Computed properties of CuS2TaO7 (Cmcm)

This crystal was modelled from AgSe2TaO7 (Cmcm) by replacing Se by S, then replacing Ag by Cu.

Method
VASP relaxed the cell in r2SCAN+D3(BJ), with PBE PAW potentials (O, S, Cu, Ta_pv), a 520 eV cutoff, Gaussian smearing of 0.02 eV. That geometry also served for G0W0@PBE (VASP). A copy was also relaxed with rev-vdW-DF2 (VASP).

Computing times, on virtual CPUs of a shared AMD EPYC server
Method | k-points | One run
r2SCAN+D3(BJ) (VASP) | 4×4×3 | 8.1 min on 8 CPUs
rev-vdW-DF2 (VASP) | 4×4×3 | 3.4 min on 4 CPUs
r2SCAN (VASP) | 4×4×3 | 6.5 min on 6 CPUs
HSE06+D3(BJ) (VASP) | 2×2×2 | 6.7 min on 16 CPUs
G0W0@PBE (VASP) | 2×2×2 | 29 min on 16 CPUs
One run is the wall time to compute the 22-atom cell from scratch, at fixed geometry with those k-points, plus any analysis of its bands, orbitals and charges, which differs between methods.

A machine-learned potential finds that this structure, once disturbed, distorts and gains at least 28 meV per atom. The G0W0@PBE gap is rough, as its basis and k-mesh aren't fully converged. The formation energy's elemental references include the S8 molecule. Optical values are for the mean permittivity over polarisations, from direct transitions, broadened by 0.1 eV or more, and lack excitons, local fields and phonons. They have a k-mesh of their own (6×6×4), which can leave them a few per cent off. For G0W0@PBE they come from the transitions of r2SCAN+D3(BJ), all moved by the difference between the direct gaps, which can jump by a few tenths of an eV where that gap changes its k-point or its bands. The onset of absorption is not the band gap. In tests on known crystals, it was typically 23% too low in PBEsol and 8% too low in r2SCAN.

Structure
{"space_group": "Cmcm (No. 63)", "abc_angstrom": [11.058, 7.209, 7.09], "angles": [90, 90, 90], "sites": [["O", "4c", 0, 0.6016, 0.25], ["O", "8g", 0.1212, 0.031, 0.25], ["O", "16h", 0.1284, 0.3198, 0.078], ["S", "8g", 0.1862, 0.2136, 0.25], ["Cu", "4a", 0, 0, 0], ["Ta", "4b", 0, 0.5, 0]]}

Stability
At 0 K, the machine-learned potential MACE-MPA-0+D3(BJ) finds it unstable, with imaginary vibration at the zone centre (down to 97i cm⁻¹).

Properties
Band gap (eV): r2SCAN+D3(BJ) gives 0.87, G0W0@PBE gives 2.47, rev-vdW-DF2 gives 0.80
Formation energy (eV/atom): r2SCAN+D3(BJ) gives −1.640, rev-vdW-DF2 gives −1.617
Volume per atom (Å³): r2SCAN+D3(BJ) gives 12.85, rev-vdW-DF2 gives 13.14
Onset of strong absorption (10 per μm), in eV: r2SCAN+D3(BJ) gives 4.20, G0W0@PBE gives 5.50, rev-vdW-DF2 gives 3.90

In r2SCAN+D3(BJ) the valence edge is mainly Cu d; the conduction edge is mainly Ta d.